Relaxed structures: SrScPO

One point defect at a time was put into SrScPO: O vacancy; Sr vacancy; O interstitial. The perfect cell has 32 atoms. Its lattice was held, and the atoms relaxed.

SrScPO (Pmc21), relaxed in r2SCAN:
{"group": "Pmc2_1", "cell": {"a": 4.508, "b": 6.888, "c": 6.12}, "sites": [["O", "2b", 0.5, 0.3722, 0.4195], ["P", "2a", 0, 0.2317, 0.9916], ["Sc", "2b", 0.5, 0.3801, 0.0887], ["Sr", "2a", 0, 0.2142, 0.4982]]}

SrScPO (Pmc21), relaxed in PBEsol:
{"group": "Pmc2_1", "cell": {"a": 4.526, "b": 6.718, "c": 6.063}, "sites": [["O", "2b", 0.5, 0.3689, 0.4197], ["P", "2a", 0, 0.2336, 0.9917], ["Sc", "2b", 0.5, 0.3776, 0.088], ["Sr", "2a", 0, 0.2188, 0.4986]]}

SrScPO (Pmc21), relaxed in r2SCAN+rVV10:
{"group": "Pmc2_1", "cell": {"a": 4.517, "b": 6.808, "c": 6.106}, "sites": [["O", "2b", 0.5, 0.3705, 0.42], ["P", "2a", 0, 0.2329, 0.991], ["Sc", "2b", 0.5, 0.3789, 0.0888], ["Sr", "2a", 0, 0.216, 0.4983]]}

A neutral O vacancy in SrScPO (Pmc21), 32-atom cell, relaxed in r2SCAN:
31
Lattice="9.0159 0 0 -4.508 -6.8881 -6.1203 4.508 6.8881 -6.1203" pbc="T T T"
O 2.254 -2.564 -9.657
O 6.762 -2.551 -9.659
Sr 0.01 -1.479 -9.171
Sr 4.498 -1.479 -9.171
P 4.515 1.585 -9.217
P 9.009 1.585 -9.217
Sc 2.254 2.616 -8.752
Sc 6.762 2.621 -8.635
O -2.254 -4.318 -6.655
O 2.254 -4.323 -6.595
O 6.762 2.574 -6.607
P 0.009 -1.59 -6.167
P 4.499 -1.59 -6.167
P 4.519 5.294 -6.164
P 9.004 5.294 -6.164
Sr -0.006 -5.406 -6.13
Sr 4.514 -5.406 -6.13
Sr 4.547 1.462 -6.108
Sr 8.977 1.462 -6.108
Sc 2.254 -2.614 -5.572
Sc 6.762 -2.604 -5.636
Sc 6.762 4.275 -5.559
Sc 11.27 4.387 -5.545
O 6.762 -2.569 -3.612
O 2.254 -2.565 -3.546
Sr -0.011 -1.492 -3.064
Sr 4.518 -1.492 -3.064
P 4.527 1.572 -3.097
P 8.997 1.572 -3.097
Sc 2.254 2.589 -2.566
Sc 6.762 2.614 -2.501

A neutral O vacancy in SrScPO (Pmc21), 32-atom cell, relaxed in PBEsol:
31
Lattice="9.0528 0 0 -4.5264 -6.718 -6.0626 4.5264 6.718 -6.0626" pbc="T T T"
O 2.263 -2.475 -9.561
O 6.79 -2.462 -9.567
Sr 0.01 -1.471 -9.081
Sr 4.516 -1.471 -9.081
P 4.532 1.562 -9.13
P 9.047 1.562 -9.13
Sc 2.263 2.537 -8.679
Sc 6.79 2.543 -8.556
O -2.263 -4.237 -6.6
O 2.263 -4.241 -6.528
O 6.79 2.486 -6.542
Sr -0.007 -5.248 -6.072
Sr 4.533 -5.248 -6.072
P 0.008 -1.566 -6.107
P 4.518 -1.566 -6.107
P 4.536 5.139 -6.107
P 9.043 5.139 -6.107
Sr 4.564 1.455 -6.048
Sr 9.015 1.455 -6.048
Sc 6.79 -2.529 -5.59
Sc 2.263 -2.534 -5.521
Sc 6.79 4.183 -5.506
Sc 11.316 4.302 -5.492
O 6.79 -2.484 -3.577
O 2.263 -2.478 -3.51
P 4.548 1.547 -3.068
P 9.031 1.547 -3.068
Sr -0.012 -1.483 -3.034
Sr 4.539 -1.483 -3.034
Sc 2.263 2.505 -2.555
Sc 6.79 2.536 -2.477

A neutral O vacancy in SrScPO (Pmc21), 32-atom cell, relaxed in r2SCAN+rVV10:
31
Lattice="9.0348 0 0 -4.5174 -6.8083 -6.1062 4.5174 6.8083 -6.1062" pbc="T T T"
O 2.259 -2.521 -9.631
O 6.776 -2.511 -9.634
Sr 0.009 -1.474 -9.151
Sr 4.509 -1.474 -9.151
P 4.524 1.576 -9.2
P 9.028 1.576 -9.2
Sc 2.259 2.58 -8.726
Sc 6.776 2.585 -8.614
O -2.259 -4.282 -6.638
O 2.259 -4.287 -6.575
O 6.776 2.532 -6.589
P 0.008 -1.582 -6.157
P 4.509 -1.582 -6.157
P 4.528 5.219 -6.156
P 9.024 5.219 -6.156
Sr -0.006 -5.334 -6.116
Sr 4.523 -5.334 -6.116
Sr 4.558 1.457 -6.094
Sr 8.994 1.457 -6.094
Sc 2.259 -2.576 -5.557
Sc 6.776 -2.569 -5.622
Sc 6.776 4.233 -5.544
Sc 11.294 4.342 -5.532
O 6.776 -2.527 -3.601
O 2.259 -2.521 -3.535
Sr -0.011 -1.485 -3.058
Sr 4.529 -1.485 -3.058
P 4.538 1.564 -3.094
P 9.014 1.564 -3.094
Sc 2.259 2.549 -2.56
Sc 6.776 2.578 -2.492

A neutral Sr vacancy in SrScPO (Pmc21), 32-atom cell, relaxed in r2SCAN:
31
Lattice="9.0159 0 0 -4.508 -6.8881 -6.1203 4.508 6.8881 -6.1203" pbc="T T T"
O 2.1 -2.619 -9.672
O 6.916 -2.619 -9.672
Sr 4.508 -1.763 -9.167
P 4.508 1.296 -9.218
P 9.016 1.771 -9.173
Sr 0 -1.285 -9.147
Sc 2.382 2.574 -8.663
Sc 6.634 2.574 -8.663
O -1.816 -4.129 -6.715
O 1.816 -4.129 -6.715
O 2.401 2.609 -6.644
O 6.614 2.609 -6.644
P 4.508 -1.714 -6.151
Sr 0 -5.641 -6.117
P 0 -1.191 -6.072
Sr 4.508 1.307 -6.13
Sr 9.016 1.784 -6.138
P 9.016 5.07 -6.131
P 4.508 5.526 -6.132
Sc 2.137 -2.577 -5.602
Sc 6.879 -2.577 -5.602
Sc 6.634 4.291 -5.57
Sc 11.397 4.291 -5.57
O 2.104 -2.612 -3.566
O 6.912 -2.612 -3.566
P 4.508 1.276 -3.15
Sr 4.508 -1.764 -3.074
P 9.016 1.781 -3.131
Sr 0 -1.253 -3.009
Sc 2.377 2.555 -2.508
Sc 6.639 2.555 -2.508

A neutral Sr vacancy in SrScPO (Pmc21), 32-atom cell, relaxed in PBEsol:
31
Lattice="9.0528 0 0 -4.5264 -6.718 -6.0626 4.5264 6.718 -6.0626" pbc="T T T"
O 2.162 -2.529 -9.565
O 6.891 -2.529 -9.565
Sr 4.526 -1.677 -9.075
Sr 0 -1.345 -9.057
P 4.526 1.344 -9.127
P 9.053 1.688 -9.117
Sc 2.348 2.502 -8.584
Sc 6.705 2.502 -8.584
O -1.903 -4.067 -6.639
O 1.903 -4.067 -6.639
O 2.355 2.515 -6.58
O 6.698 2.515 -6.58
Sr 0 -5.422 -6.053
P 4.526 -1.593 -6.094
Sr 4.526 1.385 -6.069
Sr 9.053 1.693 -6.102
P 9.053 4.984 -6.077
P 4.526 5.286 -6.075
P 0 -1.251 -6.013
Sc 2.197 -2.503 -5.549
Sc 6.856 -2.503 -5.549
Sc 6.707 4.186 -5.509
Sc 11.399 4.186 -5.509
O 2.166 -2.517 -3.528
O 6.887 -2.517 -3.528
P 9.053 1.688 -3.154
P 4.526 1.336 -3.115
Sr 4.526 -1.673 -3.039
Sr 0 -1.312 -2.985
Sc 2.334 2.473 -2.485
Sc 6.719 2.473 -2.485

A neutral Sr vacancy in SrScPO (Pmc21), 32-atom cell, relaxed in r2SCAN+rVV10:
31
Lattice="9.0348 0 0 -4.5174 -6.8083 -6.1062 4.5174 6.8083 -6.1062" pbc="T T T"
O 2.128 -2.578 -9.643
O 6.906 -2.578 -9.643
P 4.517 1.317 -9.201
P 9.035 1.732 -9.179
Sr 4.517 -1.726 -9.146
Sr 0 -1.311 -9.119
Sc 2.367 2.538 -8.645
Sc 6.668 2.538 -8.645
O -1.857 -4.103 -6.691
O 1.857 -4.103 -6.691
O 2.385 2.57 -6.628
O 6.65 2.57 -6.628
Sr 0 -5.55 -6.102
P 4.517 -1.671 -6.142
P 0 -1.216 -6.058
Sr 4.517 1.333 -6.117
Sr 9.035 1.748 -6.134
P 9.035 5.022 -6.12
P 4.517 5.449 -6.115
Sc 2.164 -2.547 -5.585
Sc 6.871 -2.547 -5.585
Sc 6.663 4.25 -5.553
Sc 11.407 4.25 -5.553
O 2.133 -2.567 -3.551
O 6.902 -2.567 -3.551
Sr 4.517 -1.721 -3.065
P 4.517 1.302 -3.147
P 9.035 1.737 -3.144
Sr 0 -1.279 -3.001
Sc 2.358 2.514 -2.5
Sc 6.677 2.514 -2.5

A neutral O interstitial in SrScPO (Pmc21), 32-atom cell, relaxed in r2SCAN:
33
Lattice="9.0159 0 0 -4.508 -6.8881 -6.1203 4.508 6.8881 -6.1203" pbc="T T T"
O 2.125 -2.539 -9.698
O 6.908 -2.547 -9.671
P 9.182 1.989 -9.372
Sr 4.514 -1.673 -9.197
Sr -0.031 -1.196 -9.189
P 4.535 1.381 -9.248
Sc 6.699 2.536 -8.628
Sc 2.516 2.697 -8.571
O 8.078 0.991 -8.498
O -2.104 -4.304 -6.665
O 2.168 -4.325 -6.654
O 2.424 2.576 -6.571
O 6.614 2.638 -6.612
Sr 4.538 -5.196 -6.269
P 4.551 -1.789 -6.159
P 0.075 -1.413 -6.184
Sr 9.013 1.681 -6.232
P 9.029 5.126 -6.159
P 4.476 5.542 -6.207
Sr 0.026 -5.596 -6.149
Sr 4.548 1.258 -6.11
Sc 2.203 -2.639 -5.57
Sc 6.915 -2.598 -5.622
Sc 6.65 4.338 -5.598
Sc 11.375 4.299 -5.566
O 2.151 -2.594 -3.56
O 6.906 -2.573 -3.6
P 9.029 1.816 -3.178
Sr 4.519 -1.665 -3.075
Sr 0.064 -1.249 -3.115
P 4.528 1.388 -3.128
Sc 2.384 2.615 -2.565
Sc 6.661 2.636 -2.559

A neutral O interstitial in SrScPO (Pmc21), 32-atom cell, relaxed in PBEsol:
33
Lattice="9.0528 0 0 -4.5264 -6.718 -6.0626 4.5264 6.718 -6.0626" pbc="T T T"
O 2.199 -2.434 -9.602
O 6.869 -2.449 -9.565
P 9.224 1.922 -9.304
P 4.559 1.463 -9.156
Sr 4.533 -1.556 -9.107
Sr -0.028 -1.278 -9.107
Sc 6.781 2.469 -8.547
Sc 2.48 2.645 -8.472
O 8.124 0.898 -8.447
O 2.243 -4.254 -6.587
O -2.185 -4.235 -6.595
O 2.361 2.468 -6.489
O 6.717 2.542 -6.54
Sr 4.551 -5.152 -6.217
Sr 9.051 1.562 -6.184
P 4.492 5.274 -6.155
Sr 0.025 -5.332 -6.088
P 4.566 -1.675 -6.113
P 0.068 -1.508 -6.132
P 9.072 5.075 -6.111
Sr 4.57 1.348 -6.044
Sc 6.882 -2.533 -5.568
Sc 2.269 -2.572 -5.516
Sc 6.737 4.24 -5.545
Sc 11.363 4.19 -5.502
O 6.866 -2.472 -3.561
O 2.221 -2.492 -3.52
P 9.062 1.717 -3.167
Sr 0.068 -1.326 -3.094
P 4.546 1.468 -3.093
Sr 4.535 -1.561 -3.044
Sc 2.339 2.544 -2.537
Sc 6.738 2.574 -2.534

A neutral O interstitial in SrScPO (Pmc21), 32-atom cell, relaxed in r2SCAN+rVV10:
33
Lattice="9.0348 0 0 -4.5174 -6.8083 -6.1062 4.5174 6.8083 -6.1062" pbc="T T T"
O 2.163 -2.486 -9.672
O 6.89 -2.498 -9.638
P 9.202 1.945 -9.359
Sr 4.526 -1.613 -9.175
Sr -0.026 -1.231 -9.174
P 4.545 1.424 -9.23
Sc 6.737 2.508 -8.605
O 8.093 0.946 -8.492
Sc 2.495 2.674 -8.539
O -2.144 -4.274 -6.642
O 2.207 -4.292 -6.633
O 6.666 2.591 -6.59
O 2.391 2.522 -6.544
Sr 4.546 -5.18 -6.256
P 4.56 -1.736 -6.156
P 0.073 -1.461 -6.18
Sr 9.031 1.619 -6.223
P 9.051 5.102 -6.155
P 4.483 5.41 -6.202
Sr 0.027 -5.473 -6.134
Sr 4.559 1.298 -6.094
Sc 2.237 -2.607 -5.554
Sc 6.901 -2.567 -5.606
Sc 6.694 4.291 -5.583
Sc 11.37 4.245 -5.544
O 6.887 -2.523 -3.587
O 2.187 -2.543 -3.546
P 9.047 1.773 -3.183
Sr 4.529 -1.612 -3.069
Sr 0.064 -1.281 -3.114
P 4.538 1.429 -3.123
Sc 2.364 2.583 -2.553
Sc 6.7 2.609 -2.549
